Orthorhombic Sc2Ni2Ga from first principles

Sc2Ni2Ga was built from Sc2Ni2Si (Immm) by replacing Si by Ga.

Method
Our DFT code relaxed the cell in r2SCAN, with our DFT code's soft PAW datasets, plane waves to 500 eV, Gaussian smearing of 0.1 eV. That geometry also served for optB88-vdW (VASP). A copy was also relaxed with PBEsol (our DFT code) and the machine-learned potential PET-OMat-S.

Computing times, on virtual CPUs of a shared AMD EPYC server
Method | k-points | One run
r2SCAN (our DFT code) | 13×13×13 | 91 s on 1 CPU
PBEsol (our DFT code) | 13×13×13 | 72 s on 1 CPU
optB88-vdW (VASP) | 13×13×13 | not given
PET-OMat-S | n/a | under 1 s on 1 CPU
One run is the wall time to compute the 5-atom cell from scratch, at fixed geometry with those k-points, plus any analysis of its bands, orbitals and charges, which differs between methods.

The properties listed below are for a state with no moment on Ni. The density of states is a broadened average over interpolated bands, and can be 20% or more from the value at the Fermi level itself.

Structure
{"space_group": "Immm (No. 71)", "abc_angstrom": [4.081, 5.109, 7.553], "angles": [90, 90, 90], "sites": [["Ga", "2b", 0.5, 0, 0], ["Sc", "4i", 0, 0, 0.2973], ["Ni", "4g", 0, 0.2691, 0]]}

Properties
Formation energy (eV/atom): r2SCAN gives −0.631, PBEsol gives −0.635, PET-OMat-S gives −0.605
Volume per atom (Å³): r2SCAN gives 15.75, PBEsol gives 15.44, PET-OMat-S gives 16.03
Bulk modulus (GPa): PBEsol gives 122, PET-OMat-S gives 109
Density of states at E_F (states/eV per atom): r2SCAN gives 0.59, PBEsol gives 0.67, optB88-vdW gives 0.71
Shear modulus (GPa): PBEsol gives 43, PET-OMat-S gives 42
Debye temperature from elasticity (K): PBEsol gives 361, PET-OMat-S gives 359
Highest phonon at Γ (cm⁻¹): r2SCAN gives 264, PBEsol gives 270, PET-OMat-S gives 267

It has no band gap in r2SCAN, and the states at the Fermi level are mainly Sc d and Ni d.

Stability
At 0 K, r2SCAN finds no imaginary vibration at the zone centre.